Crystal record: Ta2RhPd (P4/mmm)

Ta2RhPd was derived from Ta2RhCo (P4/mmm) by replacing Co by Pd.

The DFT code relaxed the cell in PBEsol, with the DFT code's soft PAW datasets, plane waves to 420 eV, Gaussian smearing of 0.1 eV. A copy was also relaxed with the hybrid HSE06.

Computing times, on virtual CPUs of a shared AMD EPYC server
Method | k-points | One run
PBEsol | 13×13×5 | 15 s on 1 CPU
r2SCAN | 13×13×5 | 24 s on 1 CPU
HSE06 | 11×11×4 | 34 s on 4 CPUs
One run is the wall time to compute the 4-atom cell from scratch, at fixed geometry with those k-points, plus any analysis of its bands, orbitals and charges, which differs between methods.

The plasma energy is the unscreened one, from the bands' slopes on the Fermi surface, which was sampled on a fine grid of its own, and not on the k-mesh. It is not the plasmon's energy, which is shifted by transitions between bands. Among metals that have been measured, Drude fits to optical data mostly come within 10% of such values for simple and noble metals. They are up to about 40% lower for transition metals and their compounds, and lower still for strongly correlated ones. The mean over directions is a root mean square. Spin-orbit coupling can matter with Ta: in tests on metals with 5d elements, it lowered the plasma energy by 5% typically and 17% at most. The resistivity is only the part that phonons cause in a perfect, ordered crystal, by the Boltzmann equation with harmonic phonons and no thermal expansion. In tests, half of 74 compounds measured 1.1 to 2 times r2SCAN's value, or 1.2 to 2.1 times PBEsol's, in part from their defects. A quarter measured more, carbides often several times as much, and a few about a third less than was computed. Spin-orbit coupling is left out, and can matter with Ta: in tests with Ta, W, Re, Ir and Pt, leaving it out put the resistivity 4 to 36% low. The mean over directions is the inverse of the mean conductivity, and is near a polycrystal's value. HSE06 tends to make a metal's bands too wide and its moments too large, so a GGA is often nearer to measurement.

The crystal is tetragonal (P4/mmm). Its primitive cell in JSON:
{"lattice_angstrom": [[2.8066, 0.0, 0.0], [0.0, 2.8066, 0.0], [0.0, 0.0, 7.9123]], "species": ["Pd", "Rh", "Ta", "Ta"], "fractional": [[0.5, 0.5, 0.0], [0.5, 0.5, 0.5], [0.0, 0.0, 0.2577], [0.0, 0.0, 0.7423]]}

At 0 K, PBEsol finds no imaginary vibration in a supercell of 200 atoms.

Method | Formation energy (eV/atom) | Volume per atom (Å³) | Resistivity from phonons at 300 K (mean over directions), in μΩ cm | Drude plasma energy (mean over directions), in eV
PBEsol | −0.403 | 15.58 | 18.5 | 6.32
HSE06 | −0.495 | 15.76 | n/a | n/a

It has no band gap in PBEsol, and the states at the Fermi level are mainly Ta d. It has none in HSE06 either.